Magnetic moments of LiBa3VO6 (R-3c)

The starting structure is that of NaSr3SbO6 (R-3c), with Sb replaced by V, Na replaced by Li, and Sr replaced by Ba.

Method
VASP relaxed the atoms and the lattice in PBE+U, with PBE PAW potentials (Li_sv, O, V_pv, Ba_sv_GW), a 520 eV cutoff, Gaussian smearing of 0.05 eV, U = 3.25 eV on V d and 3×3×3 k-points along the computed cell's own vectors. r2SCAN was run once at that geometry, with no U, from the same starting spins. The spins are collinear and spin–orbit coupling is left out, so no moment has an orbital part. An atom's moment is the part within a sphere round it, so the atoms' moments needn't add up to the cell's.

Computing times, on virtual CPUs of a shared server
Method | k-points | Work | Runs | Total CPU time
PBE+U (VASP) | 3×3×3 | 1 cell of 22 atoms, relaxed | 3 | 34 min
r2SCAN (VASP) | 3×3×3 | 1 cell of 22 atoms, fixed geometry | 1 | 21 min
A total includes any relaxation, mostly from another method's geometry, and further runs for band edges, spin states, other properties or references, whose cells and meshes can differ.

A machine-learned potential finds that the relaxed structure, once disturbed, distorts and gains about 8 meV per atom or more. The PBE+U formation energy is against the pure elements, each relaxed by the same method but with no U on V. It includes the fitted corrections of Wang et al. (2021) that the Materials Project uses: −0.687 eV for each O and −1.700 eV for each V. In a test on known compounds, such values lay typically 0.05 eV per atom from measured enthalpies, and over 0.18 in one case of ten. It doesn't show whether the crystal is stable against other compounds.

Structure
The crystal is trigonal, R-3c (No. 167, hexagonal axes), with a = 10.170 Å, c = 11.394 Å. These and the sites are of the conventional cell, and the computed one has 22 atoms.

Element | Site | Position | Spin moment in PBE+U (μB) | Spin moment in r2SCAN (μB)
Li | 6a | 0, 0, 1/4 | 0.00 | 0.00
O | 36f | 0.1615, 0.0175, 0.1008 | 0.00 | 0.00
V | 6b | 0, 0, 0 | 0.00 | 0.00
Ba | 18e | 0, 0.3562, 1/4 | 0.00 | 0.00

Results
Property | Method and value
Net spin moment of the 22-atom cell | PBE+U gives 0.00 μB, r2SCAN gives 0.00 μB
Formation energy | PBE+U gives −2.806 eV/atom
Volume | PBE+U gives 15.46 Å³ per atom

In PBE+U the state given has no atom with a moment of 0.1 μB or more, and a gap at the computed k-points. Its spins started with sizes of 3 μB on V. The crystal was first relaxed from a start with parallel spins, and one other pattern of signs was then tried at that geometry. That ended with much the same moments as the first. An order that wasn't tried may lie lower. The relaxation kept the symmetry of the atoms and their starting spins. Any distortions of under 0.02 Å were then averaged out.